Computed properties of Sn3PbSSe2Te (I4/mmm)

Sn3PbSSe2Te was built from Ge4SSe2Te (P4/mmm; itself made from GeSe by substitution) by replacing Ge by Sn, then replacing 25% of the Sn by Pb in an ordered pattern.

How was it computed?
The geometry is from r2SCAN (our DFT code, 500 eV cutoff) under symmetry constraints. Values from PBEsol (our DFT code) and the machine-learned potential PET-MAD-S 1.6 follow a separate relaxation.

Computing times, on virtual CPUs of a shared AMD EPYC server
Method | k-points | One run
r2SCAN (our DFT code) | 5×5×5 | 85 s on 2 CPUs
r2SCAN (GPAW) | 5×5×5 | not given
PBEsol (our DFT code) | 5×5×5 | 98 s on 1 CPU
r2SCAN+SOC (our DFT code) | 5×5×5 | 3 min on 12 CPUs
HSE06 (our DFT code) | 5×5×5 | 59 s on 16 CPUs
PET-MAD-S 1.6 | n/a | under 1 s on 1 CPU
One run is the wall time to compute the 16-atom cell from scratch, at fixed geometry with those k-points, plus any analysis of its bands, orbitals and charges, which differs between methods.

A machine-learned potential finds that this structure, once disturbed, distorts and gains at least 15 meV per atom. The formation energy's elemental references include the S8 molecule.

Where are the atoms?
The crystal is tetragonal (I4/mmm). Its primitive cell in fractional coordinates:
a, b, c = 6.128, 6.128, 12.925 Å; α, β, γ = 103.71°, 103.71°, 90°
S 0.997 0.497 0.994
S 0.503 0.003 0.006
Sn 0 0 0
Sn 0.5 0.5 0
Sn 0.619 0.119 0.2379
Sn 0.25 0.25 0.5
Sn 0.75 0.75 0.5
Sn 0.881 0.381 0.7621
Pb 0.118 0.618 0.2359
Pb 0.382 0.882 0.7641
Se 0.1233 0.1233 0.2466
Se 0.6233 0.6233 0.2466
Se 0.3767 0.3767 0.7534
Se 0.8767 0.8767 0.7534
Te 0.25 0.75 0.5
Te 0.75 0.25 0.5

What is known of its stability?
The polar vibrations of monochalcogenides of Ge, Sn or Pb are sensitive to the pseudopotential, the basis and, with a narrow gap or none, the k-mesh. Under one functional, two programs can differ on them by tens of cm⁻¹, and even on whether the cell is stable, so a difference between methods needn't come from the functional. At 0 K, PBEsol finds it unstable, with imaginary vibration at the zone centre (down to 100i cm⁻¹).

What does the calculation predict?
Formation energy (eV/atom): r2SCAN gives −0.406, PBEsol gives −0.402, PET-MAD-S 1.6 gives −0.424
Volume per atom (Å³): r2SCAN gives 28.58, PBEsol gives 27.53, PET-MAD-S 1.6 gives 28.67

It has no band gap in r2SCAN.